Computed properties of Ga8N3Sb5 (P3m1)

This crystal was derived from Ga8As3Sb5 (P3m1; itself made from GaSb by substitution) by replacing As by N.

How was it computed?
VASP relaxed the cell in r2SCAN, with PBE PAW potentials (N, Ga_d, Sb), a 520 eV cutoff, Gaussian smearing of 0.1 eV. A copy was also relaxed with PBEsol (VASP) and the machine-learned potential PET-OMAD-S.

Computing times, on virtual CPUs of a shared Intel Xeon server
Method | k-points | One run
r2SCAN (VASP) | 10×10×2 | 4.7 min on 16 CPUs
PBEsol (VASP) | 10×10×2 | 3.4 min on 8 CPUs
HSE06 (VASP) | 6×6×1 | 49 min on 16 CPUs
PET-OMAD-S | n/a | under 1 s on 1 CPU
One run is the wall time to compute the 16-atom cell from scratch, at fixed geometry with those k-points, plus any analysis of its bands, orbitals and charges, which differs between methods.

An atom moved by 1.0 Å as the cell relaxed, so its bonds may not be those that it was built with. A machine-learned potential finds that this structure, once disturbed, distorts and gains at least 161 meV per atom. The density of states is a broadened average over interpolated bands, and can be 20% or more from the value at the Fermi level itself.

Where are the atoms?
Trigonal, P3m1 (No. 156), with a = 3.968 Å, c = 25.715 Å
Ga 1c (2/3, 1/3, 0.0941), 1b (1/3, 2/3, 0.0112), 1c (2/3, 1/3, 0.3372), 1b (1/3, 2/3, 0.2465), 1c (2/3, 1/3, 0.6309), 1b (1/3, 2/3, 0.4857), 1c (2/3, 1/3, 0.9229), 1b (1/3, 2/3, 0.7756)
N 1b (1/3, 2/3, 0.0843), 1b (1/3, 2/3, 0.3217), 1c (2/3, 1/3, 0.9987)
Sb 1c (2/3, 1/3, 0.1994), 1c (2/3, 1/3, 0.4428), 1c (2/3, 1/3, 0.7331), 1b (1/3, 2/3, 0.5883), 1b (1/3, 2/3, 0.8774)

What does the calculation predict?
Method | Formation energy (eV/atom) | Volume per atom (Å³) | Density of states within 0.4 eV of E_F (states/eV per atom)
r2SCAN | 0.127 | 21.91 | 0.17
PBEsol | 0.167 | 21.63 | 0.23
PET-OMAD-S | 0.152 | 21.47 | n/a

It has no band gap in r2SCAN.

What is known of its stability?
At 0 K, PET-OMAD-S finds almost no stiffness against one strain. In r2SCAN it is unstable against its elements.